Relaxed structures: WGaP

Biaxial strain was applied to WGaP in the (001) plane. Positive strain is tensile. Indices refer to the conventional cell of the ordered crystal (C2). The atoms and the rest of the lattice relaxed, so that the only stress is the imposed one.

WGaP (C2), relaxed in PBEsol (VASP) (doubtful: it relaxed to a cell whose proportions differ from the given one's by over 8%):
{"group": "C2", "cell": {"a": 4.629, "b": 8.294, "c": 6.532, "beta": 93.53}, "sites": [["Ga", "2b", 0, 0.8381, 0.5], ["Ga", "4c", 0.2437, 0.9182, 0.8386], ["P", "2b", 0, 0.1596, 0.5], ["P", "4c", 0.2498, 0.0881, 0.1682], ["W", "2b", 0, 0.509, 0.5], ["W", "4c", 0.2366, 0.2404, 0.8307]]}

WGaP (C2), +1.5% biaxial strain in the (001) plane, relaxed in r2SCAN (VASP):
{"group": "C2", "cell": {"a": 4.632, "b": 9.001, "c": 6.371, "beta": 92.79}, "sites": [["Ga", "2b", 0, 0.8444, 0.5], ["Ga", "4c", 0.2499, 0.4172, 0.1484], ["P", "2b", 0, 0.1383, 0.5], ["P", "4c", 0.244, 0.6081, 0.8254], ["W", "2b", 0, 0.5117, 0.5], ["W", "4c", 0.2325, 0.2275, 0.8256]]}

WGaP (C2), +1.5% biaxial strain in the (001) plane, relaxed in PBEsol (VASP) (doubtful: it relaxed to a cell whose proportions differ from the given one's by over 8%):
{"group": "C2", "cell": {"a": 4.699, "b": 8.418, "c": 6.461, "beta": 93.59}, "sites": [["Ga", "2b", 0, 0.8387, 0.5], ["Ga", "4c", 0.2453, 0.9185, 0.8404], ["P", "2b", 0, 0.1571, 0.5], ["P", "4c", 0.2483, 0.0908, 0.1694], ["W", "2b", 0, 0.5091, 0.5], ["W", "4c", 0.2357, 0.2382, 0.8301]]}

WGaP (C2), +3% biaxial strain in the (001) plane, relaxed in r2SCAN (VASP):
{"group": "C2", "cell": {"a": 4.7, "b": 9.134, "c": 6.314, "beta": 92.7}, "sites": [["Ga", "2b", 0, 0.8465, 0.5], ["Ga", "4c", 0.2471, 0.4165, 0.146], ["P", "2b", 0, 0.1357, 0.5], ["P", "4c", 0.242, 0.6106, 0.8248], ["W", "2b", 0, 0.5118, 0.5], ["W", "4c", 0.2313, 0.2259, 0.8249]]}

WGaP (C2), +3% biaxial strain in the (001) plane, relaxed in PBEsol (VASP) (doubtful: it relaxed to a cell whose proportions differ from the given one's by over 8%):
{"group": "C2", "cell": {"a": 4.768, "b": 8.543, "c": 6.4, "beta": 93.61}, "sites": [["Ga", "2b", 0, 0.8395, 0.5], ["Ga", "4c", 0.2471, 0.9187, 0.8423], ["P", "2b", 0, 0.155, 0.5], ["P", "4c", 0.2472, 0.0936, 0.1705], ["W", "2b", 0, 0.5093, 0.5], ["W", "4c", 0.2346, 0.2358, 0.8297]]}

WGaP (C2), +4.5% biaxial strain in the (001) plane, relaxed in r2SCAN (VASP):
{"group": "C2", "cell": {"a": 4.769, "b": 9.267, "c": 6.253, "beta": 92.53}, "sites": [["Ga", "2b", 0, 0.8493, 0.5], ["Ga", "4c", 0.2431, 0.4154, 0.1437], ["P", "2b", 0, 0.1332, 0.5], ["P", "4c", 0.2381, 0.6133, 0.8242], ["W", "2b", 0, 0.5115, 0.5], ["W", "4c", 0.2303, 0.2243, 0.8241]]}

WGaP (C2), +4.5% biaxial strain in the (001) plane, relaxed in PBEsol (VASP) (doubtful: it relaxed to a cell whose proportions differ from the given one's by over 8%):
{"group": "C2", "cell": {"a": 4.838, "b": 8.667, "c": 6.342, "beta": 93.6}, "sites": [["Ga", "2b", 0, 0.8404, 0.5], ["Ga", "4c", 0.2491, 0.9188, 0.8441], ["P", "2b", 0, 0.1527, 0.5], ["P", "4c", 0.2466, 0.0961, 0.1715], ["W", "2b", 0, 0.5099, 0.5], ["W", "4c", 0.2332, 0.2336, 0.8292]]}

WGaP (C2), +4.5% biaxial strain in the (001) plane, other dimensions held, relaxed in r2SCAN (VASP):
{"group": "C2", "cell": {"a": 4.769, "b": 9.267, "c": 6.431, "beta": 93.04}, "sites": [["Ga", "2b", 0, 0.8477, 0.5], ["Ga", "4c", 0.2426, 0.4148, 0.1466], ["P", "2b", 0, 0.1349, 0.5], ["P", "4c", 0.2414, 0.6125, 0.8249], ["W", "2b", 0, 0.5145, 0.5], ["W", "4c", 0.2304, 0.2241, 0.825]]}

WGaP (C2), +4.5% biaxial strain in the (001) plane, other dimensions held, relaxed in PBEsol (VASP) (doubtful: it relaxed to a cell whose proportions differ from the given one's by over 8%):
{"group": "C2", "cell": {"a": 4.838, "b": 8.667, "c": 6.533, "beta": 93.68}, "sites": [["Ga", "2b", 0, 0.8401, 0.5], ["Ga", "4c", 0.2487, 0.9179, 0.8431], ["P", "2b", 0, 0.1532, 0.5], ["P", "4c", 0.2481, 0.0958, 0.1707], ["W", "2b", 0, 0.5112, 0.5], ["W", "4c", 0.2332, 0.234, 0.8289]]}
